Relaxed structures: Ni3In2Se2

A uniaxial stress strained Ni3In2Se2 along [1-100]. Positive strain is tensile. Indices refer to the conventional cell of the ordered crystal (R-3m). The atoms and the rest of the lattice relaxed, so that the only stress is the imposed one.

Ni3In2Se2 (R-3m), relaxed in PBEsol (VASP):
{"group": "R-3m", "cell": {"a": 5.349, "c": 14.083}, "sites": [["In", "3a", 0, 0, 0], ["In", "3b", 0, 0, 0.5], ["Ni", "9d", 0, 0.5, 0.5], ["Se", "6c", 0, 0, 0.2849]]}

Ni3In2Se2 (R-3m), relaxed in TPSS (VASP):
{"group": "R-3m", "cell": {"a": 5.375, "c": 14.242}, "sites": [["In", "3a", 0, 0, 0], ["In", "3b", 0, 0, 0.5], ["Ni", "9d", 0, 0.5, 0.5], ["Se", "6c", 0, 0, 0.2852]]}

Ni3In2Se2 (R-3m), -1% uniaxial strain along [1-100], relaxed in PBEsol (VASP):
{"group": "C2/m", "cell": {"a": 9.172, "b": 5.374, "c": 5.598, "beta": 122.82}, "sites": [["In", "2a", 0, 0, 0], ["In", "2d", 0, 0.5, 0.5], ["Ni", "2c", 0, 0, 0.5], ["Ni", "4f", 0.25, 0.25, 0.5], ["Se", "4i", 0.2148, 0.5, 0.1452]]}

Ni3In2Se2 (R-3m), -0.5% uniaxial strain along [1-100], relaxed in PBEsol (VASP):
{"group": "C2/m", "cell": {"a": 9.218, "b": 5.361, "c": 5.609, "beta": 123.08}, "sites": [["In", "2a", 0, 0, 0], ["In", "2d", 0, 0.5, 0.5], ["Ni", "2c", 0, 0, 0.5], ["Ni", "4f", 0.25, 0.25, 0.5], ["Se", "4i", 0.215, 0.5, 0.1453]]}

Ni3In2Se2 (R-3m), +0.5% uniaxial strain along [1-100], relaxed in PBEsol (VASP):
{"group": "C2/m", "cell": {"a": 9.311, "b": 5.337, "c": 5.629, "beta": 123.59}, "sites": [["In", "2a", 0, 0, 0], ["In", "2d", 0, 0.5, 0.5], ["Ni", "2c", 0, 0, 0.5], ["Ni", "4f", 0.25, 0.25, 0.5], ["Se", "4i", 0.2154, 0.5, 0.1456]]}

Ni3In2Se2 (R-3m), +1% uniaxial strain along [1-100], relaxed in PBEsol (VASP):
{"group": "C2/m", "cell": {"a": 9.357, "b": 5.326, "c": 5.639, "beta": 123.84}, "sites": [["In", "2a", 0, 0, 0], ["In", "2d", 0, 0.5, 0.5], ["Ni", "2c", 0, 0, 0.5], ["Ni", "4f", 0.25, 0.25, 0.5], ["Se", "4i", 0.2156, 0.5, 0.1457]]}

Ni3In2Se2 (R-3m), +1% uniaxial strain along [1-100], relaxed in TPSS (VASP):
{"group": "C2/m", "cell": {"a": 9.403, "b": 5.353, "c": 5.693, "beta": 123.67}, "sites": [["In", "2a", 0, 0, 0], ["In", "2d", 0, 0.5, 0.5], ["Ni", "2c", 0, 0, 0.5], ["Ni", "4f", 0.25, 0.25, 0.5], ["Se", "4i", 0.2151, 0.5, 0.1446]]}

Ni3In2Se2 (R-3m), +1% uniaxial strain along [1-100], other dimensions held, relaxed in PBEsol (VASP):
{"group": "C2/m", "cell": {"a": 9.357, "b": 5.349, "c": 5.636, "beta": 123.6}, "sites": [["In", "2a", 0, 0, 0], ["In", "2d", 0, 0.5, 0.5], ["Ni", "2c", 0, 0, 0.5], ["Ni", "4f", 0.25, 0.25, 0.5], ["Se", "4i", 0.2162, 0.5, 0.1468]]}
